Relaxed structures: CaGa2P2

In CaGa2P2, every Ca atom was replaced by Mg or Sr. Each began in the structure of CaGa2P2, and the atoms and the lattice relaxed within its symmetry.

CaGa2P2 (P63/mmc), relaxed in vdW-DF-C09 (SIESTA):
{"group": "P6_3/mmc", "cell": {"a": 3.844, "c": 16.344}, "sites": [["Ca", "2a", 0, 0, 0], ["Ga", "4f", "1/3", "2/3", 0.1749], ["P", "4f", "1/3", "2/3", 0.6131]]}

SrGa2P2 (P63/mmc), relaxed in vdW-DF-C09 (SIESTA):
{"group": "P6_3/mmc", "cell": {"a": 3.916, "c": 16.797}, "sites": [["Ga", "4f", "1/3", "2/3", 0.1769], ["P", "4f", "1/3", "2/3", 0.619], ["Sr", "2a", 0, 0, 0]]}

SrGa2P2 (P63/mmc), held on the lattice of CaGa2P2, relaxed in PBE (VASP):
{"group": "P6_3/mmc", "cell": {"a": 3.869, "c": 16.533}, "sites": [["Ga", "4f", "1/3", "2/3", 0.1769], ["P", "4f", "1/3", "2/3", 0.6201], ["Sr", "2a", 0, 0, 0]]}
